Relaxed structures: Ga3AlAsSb3

In Ga3AlAsSb3, one Ga atom in 12 (next to 4 Sb) was replaced by Mg, Si or Pb. All runs used one cell of 32 atoms, in which the atoms and the lattice relaxed.

Mg substituting for Ga (next to 4 Sb) in Ga3AlAsSb3 (Pmm2), 1 in 12, relaxed in r2SCAN (VASP):
{"group": "Fmm2", "cell": {"a": 17.053, "b": 17.097, "c": 12.098}, "sites": [["Al", "8b", 0.25, 0.25, 0.1394], ["Al", "8c", 0, 0.2495, 0.1378], ["As", "16e", 0.1254, 0.2486, 0.7493], ["Ga", "4a", 0, 0, 0.1195], ["Ga", "8d", 0.2495, 0, 0.122], ["Ga", "16e", 0.1247, 0.1331, 0.3689], ["Ga", "16e", 0.1266, 0.1307, 0.8721], ["Mg", "4a", 0, 0, 0.6178], ["Sb", "8c", 0, 0.128, 0.9997], ["Sb", "8c", 0, 0.1331, 0.4949], ["Sb", "8d", 0.124, 0, 0.25], ["Sb", "8d", 0.1282, 0, 0.7542], ["Sb", "16e", 0.2487, 0.1288, 0.5013]]}

Mg substituting for Ga (next to 4 Sb) in Ga3AlAsSb3 (Pmm2), 1 in 12, relaxed in PBEsol (VASP):
{"group": "Fmm2", "cell": {"a": 17.013, "b": 17.043, "c": 12.067}, "sites": [["Al", "8b", 0.25, 0.25, 0.1393], ["Al", "8c", 0, 0.2494, 0.138], ["As", "16e", 0.1254, 0.2484, 0.7497], ["Ga", "4a", 0, 0, 0.1196], ["Ga", "8d", 0.2495, 0, 0.1222], ["Ga", "16e", 0.1248, 0.133, 0.3687], ["Ga", "16e", 0.1267, 0.1305, 0.8723], ["Mg", "4a", 0, 0, 0.6173], ["Sb", "8c", 0, 0.1279, 0.9996], ["Sb", "8c", 0, 0.1333, 0.4944], ["Sb", "8d", 0.124, 0, 0.25], ["Sb", "8d", 0.1281, 0, 0.7542], ["Sb", "16e", 0.2487, 0.1287, 0.5012]]}

Si substituting for Ga (next to 4 Sb) in Ga3AlAsSb3 (Pmm2), 1 in 12, relaxed in r2SCAN (VASP):
{"group": "Fmm2", "cell": {"a": 17.05, "b": 17.12, "c": 12.047}, "sites": [["Al", "8b", 0.25, 0.25, 0.3896], ["Al", "8c", 0, 0.2498, 0.8918], ["As", "16e", 0.1249, 0.2492, 0.501], ["Ga", "4a", 0, 0, 0.3695], ["Ga", "8d", 0.2497, 0, 0.8675], ["Ga", "16e", 0.1239, 0.1325, 0.1201], ["Ga", "16e", 0.1259, 0.13, 0.6203], ["Sb", "8c", 0, 0.1279, 0.7516], ["Sb", "8c", 0, 0.1299, 0.2508], ["Sb", "8d", 0.1238, 0, 0.9983], ["Sb", "8d", 0.1257, 0, 0.4986], ["Sb", "16e", 0.2494, 0.1292, 0.2496], ["Si", "4a", 0, 0, 0.8701]]}

Si substituting for Ga (next to 4 Sb) in Ga3AlAsSb3 (Pmm2), 1 in 12, relaxed in PBEsol (VASP):
{"group": "Fmm2", "cell": {"a": 17.014, "b": 17.063, "c": 12.017}, "sites": [["Al", "8b", 0.25, 0.25, 0.3897], ["Al", "8c", 0, 0.2498, 0.8919], ["As", "16e", 0.1249, 0.249, 0.5014], ["Ga", "4a", 0, 0, 0.3694], ["Ga", "8d", 0.2496, 0, 0.8673], ["Ga", "16e", 0.1239, 0.1324, 0.12], ["Ga", "16e", 0.1259, 0.1297, 0.6204], ["Sb", "8c", 0, 0.1278, 0.7515], ["Sb", "8c", 0, 0.1299, 0.2506], ["Sb", "8d", 0.124, 0, 0.9984], ["Sb", "8d", 0.1257, 0, 0.4983], ["Sb", "16e", 0.2494, 0.1291, 0.2493], ["Si", "4a", 0, 0, 0.8704]]}

Pb substituting for Ga (next to 4 Sb) in Ga3AlAsSb3 (Pmm2), 1 in 12, relaxed in r2SCAN (VASP):
{"group": "Fmm2", "cell": {"a": 17.174, "b": 17.215, "c": 12.137}, "sites": [["Al", "8b", 0.25, 0.25, 0.389], ["Al", "8c", 0, 0.2472, 0.391], ["As", "16e", 0.126, 0.2492, 0.9991], ["Ga", "4a", 0, 0, 0.3689], ["Ga", "8d", 0.2474, 0, 0.3702], ["Ga", "16e", 0.1263, 0.1333, 0.1238], ["Ga", "16e", 0.1269, 0.1324, 0.6172], ["Pb", "4a", 0, 0, 0.867], ["Sb", "8c", 0, 0.1281, 0.2502], ["Sb", "8c", 0, 0.142, 0.7384], ["Sb", "8d", 0.1233, 0, 0.4992], ["Sb", "8d", 0.135, 0, 0.0106], ["Sb", "16e", 0.2489, 0.1292, 0.7517]]}

Pb substituting for Ga (next to 4 Sb) in Ga3AlAsSb3 (Pmm2), 1 in 12, relaxed in PBEsol (VASP):
{"group": "Fmm2", "cell": {"a": 17.146, "b": 17.149, "c": 12.104}, "sites": [["Al", "8b", 0.25, 0.25, 0.389], ["Al", "8c", 0, 0.2473, 0.3918], ["As", "16e", 0.126, 0.2492, 0.9995], ["Ga", "4a", 0, 0, 0.3687], ["Ga", "8d", 0.2474, 0, 0.3699], ["Ga", "16e", 0.1261, 0.1332, 0.1238], ["Ga", "16e", 0.1271, 0.132, 0.6172], ["Pb", "4a", 0, 0, 0.8672], ["Sb", "8c", 0, 0.1284, 0.2501], ["Sb", "8c", 0, 0.1417, 0.7383], ["Sb", "8d", 0.1233, 0, 0.4989], ["Sb", "8d", 0.1349, 0, 0.0104], ["Sb", "16e", 0.249, 0.1291, 0.7513]]}
